Relaxed structures: LiAg3O2

One point defect at a time was put into LiAg3O2: Li vacancy; O vacancy; O interstitial. The perfect cell has 24 atoms. Its lattice was held, and the atoms relaxed.

A neutral Li vacancy in LiAg3O2 (Ibam), 24-atom cell, spin-polarized, relaxed in PBE (VASP):
{"group": "C2", "cell": {"a": 8.346, "b": 10.005, "c": 8.346, "beta": 93.22}, "sites": [["Ag", "4c", 0.1088, 0.8944, 0.3731], ["Ag", "4c", 0.1222, 0.6255, 0.6256], ["Ag", "4c", 0.1265, 0.1259, 0.1215], ["Ag", "4c", 0.1269, 0.366, 0.868], ["Ag", "4c", 0.1273, 0.3673, 0.38], ["Ag", "4c", 0.1291, 0.8731, 0.8849], ["Li", "2a", 0, 0.6152, 0], ["Li", "4c", 0.247, 0.6252, 0.2616], ["O", "4c", 0.0296, 0.519, 0.2209], ["O", "4c", 0.0465, 0.0328, 0.7408], ["O", "4c", 0.2119, 0.7153, 0.0362], ["O", "4c", 0.2485, 0.2355, 0.5411]]}

A neutral O vacancy in LiAg3O2 (Ibam), 24-atom cell, relaxed in PBE (VASP):
23
Lattice="3.0325 5.0024 -2.8666 -3.0325 5.0024 2.8666 6.0651 0 5.7332" pbc="T T T"
Ag 1.549 2.521 -1.383
Ag 3.012 5.004 0.035
O 1.111 5.999 -0.021
Li -0.111 5.128 1.243
Ag -1.427 2.524 1.43
Ag 1.607 7.512 1.427
Ag 1.573 2.684 1.51
Li 6.019 5 1.508
O -1.033 5.923 2.84
O 7.223 4.039 2.881
Ag 2.96 4.684 2.873
Ag -2.975 5.005 2.863
O 4.849 5.946 2.88
O 1.906 9.039 2.899
Ag 1.594 2.601 4.212
Li 6.044 5.023 4.228
Ag 4.578 2.455 4.296
Ag 1.525 7.442 4.294
Ag 4.531 7.492 4.287
Li -0.172 5.137 4.485
O 4.987 4.038 5.693
Ag 3.014 4.922 5.704
O 1.114 5.9 5.749

A neutral O interstitial in LiAg3O2 (Ibam), 24-atom cell, relaxed in PBE (VASP):
25
Lattice="3.0325 5.0024 -2.8666 -3.0325 5.0024 2.8666 6.0651 0 5.7332" pbc="T T T"
Ag 1.489 2.519 -1.402
Ag 2.976 4.933 -0.021
O 1.046 5.894 -0.019
Ag 1.452 7.469 1.346
Ag 1.516 2.505 1.435
Li -0.056 4.969 1.434
Li 5.585 4.742 1.8
O 4.126 3.666 2.751
O 1.119 4.126 2.804
O 1.858 8.957 2.797
Ag 9.049 5.043 2.876
Ag 2.889 5.299 2.872
O -1.142 5.947 2.866
O 4.833 6.194 2.928
O 7.117 4.127 2.973
Ag 1.573 7.268 4.128
Ag 1.555 2.626 4.262
Li -0.068 4.94 4.287
Ag 7.567 7.397 4.288
Ag 4.619 2.174 4.35
Li 5.894 4.927 4.352
Ag 4.549 7.702 4.356
O 1.211 5.759 5.537
Ag 3.096 4.844 5.739
O 4.993 3.915 5.791
